Relaxed structures: Sc3NiAl3Si2

Films of Sc3NiAl3Si2 with (10-10) faces were cut to different thicknesses. Each has the bulk's composition, and bare surfaces. Indices refer to the conventional cell of the ordered crystal (P-62m). The in-plane lattice was held at the bulk's, and all atoms relaxed.

Sc3NiAl3Si2 (P-62m), relaxed in PBEsol:
{"group": "P-62m", "cell": {"a": 6.539, "c": 3.925}, "sites": [["Al", "3g", 0, 0.2378, 0.5], ["Ni", "1a", 0, 0, 0], ["Sc", "3f", 0, 0.5901, 0], ["Si", "2d", "1/3", "2/3", 0.5]]}

The (10-10) surface of Sc3NiAl3Si2 (P-62m), 5.7 Å film, relaxed in r2SCAN:
9
Lattice="6.5651 0 0 0 3.96 0 0 0 17.6424" pbc="T T F"
Sc 1.873 0 6.587
Si 0.05 1.98 6.846
Al 4.099 1.98 7.478
Ni 3.251 0 8.821
Sc 5.998 0 8.821
Al 1.683 1.98 8.821
Al 4.099 1.98 10.165
Si 0.05 1.98 10.796
Sc 1.873 0 11.055

The (10-10) surface of Sc3NiAl3Si2 (P-62m), 5.7 Å film, relaxed in PBEsol:
9
Lattice="6.5394 0 0 0 3.925 0 0 0 17.6424" pbc="T T F"
Sc 1.875 0 6.596
Si 0.052 1.962 6.852
Al 4.082 1.962 7.468
Ni 3.234 0 8.821
Sc 5.97 0 8.821
Al 1.667 1.962 8.821
Al 4.082 1.962 10.175
Si 0.052 1.962 10.79
Sc 1.875 0 11.046

The (10-10) surface of Sc3NiAl3Si2 (P-62m), 11.3 Å film, relaxed in r2SCAN:
18
Lattice="6.5651 0 0 0 3.96 0 0 0 23.306" pbc="T T F"
Sc 1.905 0 6.586
Si 0.059 1.98 6.861
Al 4.068 1.98 7.416
Sc 5.972 0 8.754
Al 1.712 1.98 8.792
Ni 3.267 0 8.866
Al 4.063 1.98 10.132
Si 0.003 1.98 10.71
Sc 1.928 0 11.157
Sc 5.211 0 12.149
Si 3.286 1.98 12.596
Al 0.78 1.98 13.174
Ni 6.55 0 14.44
Al 4.995 1.98 14.514
Sc 2.689 0 14.552
Al 0.785 1.98 15.89
Si 3.342 1.98 16.445
Sc 5.188 0 16.72

The (10-10) surface of Sc3NiAl3Si2 (P-62m), 11.3 Å film, relaxed in PBEsol:
18
Lattice="6.5394 0 0 0 3.925 0 0 0 23.306" pbc="T T F"
Sc 1.895 0 6.611
Si 0.059 1.962 6.88
Al 4.054 1.962 7.423
Sc 5.951 0 8.774
Al 1.699 1.962 8.806
Ni 3.252 0 8.868
Al 4.052 1.962 10.143
Si 0.004 1.962 10.716
Sc 1.923 0 11.154
Sc 5.193 0 12.152
Si 3.273 1.962 12.59
Al 0.783 1.962 13.163
Ni 6.522 0 14.438
Sc 2.681 0 14.532
Al 4.969 1.962 14.5
Al 0.784 1.962 15.883
Si 3.328 1.962 16.426
Sc 5.164 0 16.695

The (10-10) surface of Sc3NiAl3Si2 (P-62m), 17.0 Å film, relaxed in r2SCAN:
27
Lattice="6.5651 0 0 0 3.96 0 0 0 28.9696" pbc="T T F"
Sc 1.916 0 6.583
Si 0.071 1.98 6.853
Al 4.083 1.98 7.407
Sc 5.981 0 8.744
Ni 3.276 0 8.847
Al 1.721 1.98 8.786
Al 4.069 1.98 10.12
Si 0.003 1.98 10.699
Sc 1.939 0 11.128
Sc 5.201 0 12.14
Si 3.274 1.98 12.586
Al 0.758 1.98 13.135
Sc 2.67 0 14.485
Ni 6.54 0 14.485
Al 4.986 1.98 14.485
Al 0.758 1.98 15.835
Si 3.274 1.98 16.383
Sc 5.201 0 16.829
Sc 1.939 0 17.842
Si 0.003 1.98 18.271
Al 4.069 1.98 18.849
Ni 3.276 0 20.123
Sc 5.981 0 20.226
Al 1.721 1.98 20.183
Al 4.083 1.98 21.563
Si 0.071 1.98 22.117
Sc 1.916 0 22.387

The (10-10) surface of Sc3NiAl3Si2 (P-62m), 17.0 Å film, relaxed in PBEsol:
27
Lattice="6.5394 0 0 0 3.925 0 0 0 28.9696" pbc="T T F"
Sc 1.906 0 6.619
Si 0.07 1.962 6.883
Al 4.066 1.962 7.424
Sc 5.957 0 8.773
Al 1.706 1.962 8.812
Ni 3.259 0 8.864
Al 4.056 1.962 10.143
Si 0.002 1.962 10.713
Sc 1.932 0 11.142
Sc 5.182 0 12.15
Si 3.264 1.962 12.592
Al 0.762 1.962 13.136
Sc 2.666 0 14.485
Ni 6.519 0 14.485
Al 4.965 1.962 14.485
Al 0.762 1.962 15.834
Si 3.264 1.962 16.377
Sc 5.182 0 16.819
Sc 1.932 0 17.828
Si 0.002 1.962 18.256
Al 4.056 1.962 18.827
Ni 3.259 0 20.106
Sc 5.957 0 20.197
Al 1.706 1.962 20.158
Al 4.066 1.962 21.545
Si 0.07 1.962 22.086
Sc 1.906 0 22.351

The (10-10) surface of Sc3NiAl3Si2 (P-62m), 22.7 Å film, relaxed in r2SCAN:
36
Lattice="6.5651 0 0 0 3.96 0 0 0 34.6332" pbc="T T F"
Sc 1.928 0 6.572
Si 0.08 1.98 6.843
Al 4.09 1.98 7.394
Sc 5.989 0 8.733
Ni 3.285 0 8.839
Al 1.73 1.98 8.777
Al 4.077 1.98 10.109
Si 0.009 1.98 10.688
Sc 1.945 0 11.119
Sc 5.207 0 12.13
Si 3.281 1.98 12.577
Al 0.769 1.98 13.128
Sc 2.673 0 14.472
Ni 6.541 0 14.464
Al 4.988 1.98 14.483
Al 0.756 1.98 15.821
Si 3.259 1.98 16.37
Sc 5.196 0 16.805
Sc 1.913 0 17.828
Si 6.542 1.98 18.263
Al 4.039 1.98 18.813
Al 1.706 1.98 20.15
Ni 3.259 0 20.169
Sc 5.956 0 20.161
Al 4.051 1.98 21.505
Si 6.563 1.98 22.056
Sc 1.925 0 22.503
Sc 5.228 0 23.514
Si 3.292 1.98 23.945
Al 0.794 1.98 24.524
Ni 0.002 0 25.794
Sc 2.707 0 25.9
Al 5.012 1.98 25.857
Al 0.807 1.98 27.239
Si 3.362 1.98 27.79
Sc 5.21 0 28.061

The (10-10) surface of Sc3NiAl3Si2 (P-62m), 22.7 Å film, relaxed in PBEsol:
36
Lattice="6.5394 0 0 0 3.925 0 0 0 34.6332" pbc="T T F"
Sc 1.916 0 6.621
Si 0.077 1.962 6.886
Al 4.072 1.962 7.424
Sc 5.964 0 8.775
Al 1.714 1.962 8.814
Ni 3.267 0 8.866
Al 4.063 1.962 10.144
Si 0.008 1.962 10.715
Sc 1.938 0 11.144
Sc 5.188 0 12.153
Si 3.27 1.962 12.595
Al 0.771 1.962 13.14
Sc 2.668 0 14.483
Ni 6.52 0 14.48
Al 4.966 1.962 14.495
Al 0.758 1.962 15.832
Si 3.249 1.962 16.374
Sc 5.176 0 16.811
Sc 1.906 0 17.822
Si 6.519 1.962 18.26
Al 4.027 1.962 18.801
Al 1.696 1.962 20.138
Ni 3.25 0 20.153
Sc 5.937 0 20.15
Al 4.041 1.962 21.493
Si 0 1.962 22.038
Sc 1.919 0 22.48
Sc 5.208 0 23.49
Si 3.278 1.962 23.918
Al 0.793 1.962 24.49
Ni 6.537 0 25.767
Al 4.984 1.962 25.819
Sc 2.694 0 25.858
Al 0.803 1.962 27.209
Si 3.347 1.962 27.747
Sc 5.186 0 28.012
